Relaxed structures: TiNbN2

Biaxial strain was applied to TiNbN2 in the (110) plane. Positive strain is tensile. Indices refer to the conventional cell of the ordered crystal (P4/mmm). On the cubic axes of the simpler crystal in which Ti and Nb aren't told apart, (110) is of the type {100}. The atoms and the rest of the lattice relaxed, so that the only stress is the imposed one.

TiNbN2 (P4/mmm), +0.8% biaxial strain in the (110) plane, relaxed in r2SCAN (VASP):
{"group": "Cmmm", "cell": {"a": 4.327, "b": 4.375, "c": 4.359}, "sites": [["N", "2b", 0, 0.5, 0], ["N", "2d", 0, 0, 0.5], ["Nb", "2c", 0, 0.5, 0.5], ["Ti", "2a", 0, 0, 0]]}

TiNbN2 (P4/mmm), +0.8% biaxial strain in the (110) plane, relaxed in PBEsol (GPAW):
{"group": "Cmmm", "cell": {"a": 4.293, "b": 4.339, "c": 4.324}, "sites": [["N", "2b", 0, 0.5, 0], ["N", "2d", 0, 0, 0.5], ["Nb", "2c", 0, 0.5, 0.5], ["Ti", "2a", 0, 0, 0]]}

TiNbN2 (P4/mmm), +0.8% biaxial strain in the (110) plane, relaxed in LDA (VASP):
{"group": "Cmmm", "cell": {"a": 4.271, "b": 4.317, "c": 4.3}, "sites": [["N", "2b", 0, 0.5, 0], ["N", "2d", 0, 0, 0.5], ["Nb", "2c", 0, 0.5, 0.5], ["Ti", "2a", 0, 0, 0]]}

TiNbN2 (P4/mmm), +1.6% biaxial strain in the (110) plane, relaxed in r2SCAN (VASP):
{"group": "Cmmm", "cell": {"a": 4.315, "b": 4.409, "c": 4.393}, "sites": [["N", "2b", 0, 0.5, 0], ["N", "2d", 0, 0, 0.5], ["Nb", "2c", 0, 0.5, 0.5], ["Ti", "2a", 0, 0, 0]]}

TiNbN2 (P4/mmm), +1.6% biaxial strain in the (110) plane, relaxed in PBEsol (GPAW):
{"group": "Cmmm", "cell": {"a": 4.283, "b": 4.373, "c": 4.358}, "sites": [["N", "2b", 0, 0.5, 0], ["N", "2d", 0, 0, 0.5], ["Nb", "2c", 0, 0.5, 0.5], ["Ti", "2a", 0, 0, 0]]}

TiNbN2 (P4/mmm), +1.6% biaxial strain in the (110) plane, relaxed in LDA (VASP):
{"group": "Cmmm", "cell": {"a": 4.261, "b": 4.351, "c": 4.334}, "sites": [["N", "2b", 0, 0.5, 0], ["N", "2d", 0, 0, 0.5], ["Nb", "2c", 0, 0.5, 0.5], ["Ti", "2a", 0, 0, 0]]}

TiNbN2 (P4/mmm), +2.4% biaxial strain in the (110) plane, relaxed in r2SCAN (VASP):
{"group": "Cmmm", "cell": {"a": 4.302, "b": 4.444, "c": 4.428}, "sites": [["N", "2b", 0, 0.5, 0], ["N", "2d", 0, 0, 0.5], ["Nb", "2c", 0, 0.5, 0.5], ["Ti", "2a", 0, 0, 0]]}

TiNbN2 (P4/mmm), +2.4% biaxial strain in the (110) plane, relaxed in PBEsol (GPAW):
{"group": "Cmmm", "cell": {"a": 4.271, "b": 4.407, "c": 4.393}, "sites": [["N", "2b", 0, 0.5, 0], ["N", "2d", 0, 0, 0.5], ["Nb", "2c", 0, 0.5, 0.5], ["Ti", "2a", 0, 0, 0]]}

TiNbN2 (P4/mmm), +2.4% biaxial strain in the (110) plane, relaxed in LDA (VASP):
{"group": "Cmmm", "cell": {"a": 4.25, "b": 4.385, "c": 4.368}, "sites": [["N", "2b", 0, 0.5, 0], ["N", "2d", 0, 0, 0.5], ["Nb", "2c", 0, 0.5, 0.5], ["Ti", "2a", 0, 0, 0]]}

TiNbN2 (P4/mmm), +2.4% biaxial strain in the (110) plane, other dimensions held, relaxed in r2SCAN (VASP):
{"group": "Cmmm", "cell": {"a": 4.34, "b": 4.444, "c": 4.428}, "sites": [["N", "2b", 0, 0.5, 0], ["N", "2d", 0, 0, 0.5], ["Nb", "2c", 0, 0.5, 0.5], ["Ti", "2a", 0, 0, 0]]}

TiNbN2 (P4/mmm), +2.4% biaxial strain in the (110) plane, other dimensions held, relaxed in PBEsol (GPAW):
{"group": "Cmmm", "cell": {"a": 4.304, "b": 4.407, "c": 4.393}, "sites": [["N", "2b", 0, 0.5, 0], ["N", "2d", 0, 0, 0.5], ["Nb", "2c", 0, 0.5, 0.5], ["Ti", "2a", 0, 0, 0]]}

TiNbN2 (P4/mmm), +2.4% biaxial strain in the (110) plane, other dimensions held, relaxed in LDA (VASP):
{"group": "Cmmm", "cell": {"a": 4.282, "b": 4.385, "c": 4.368}, "sites": [["N", "2b", 0, 0.5, 0], ["N", "2d", 0, 0, 0.5], ["Nb", "2c", 0, 0.5, 0.5], ["Ti", "2a", 0, 0, 0]]}
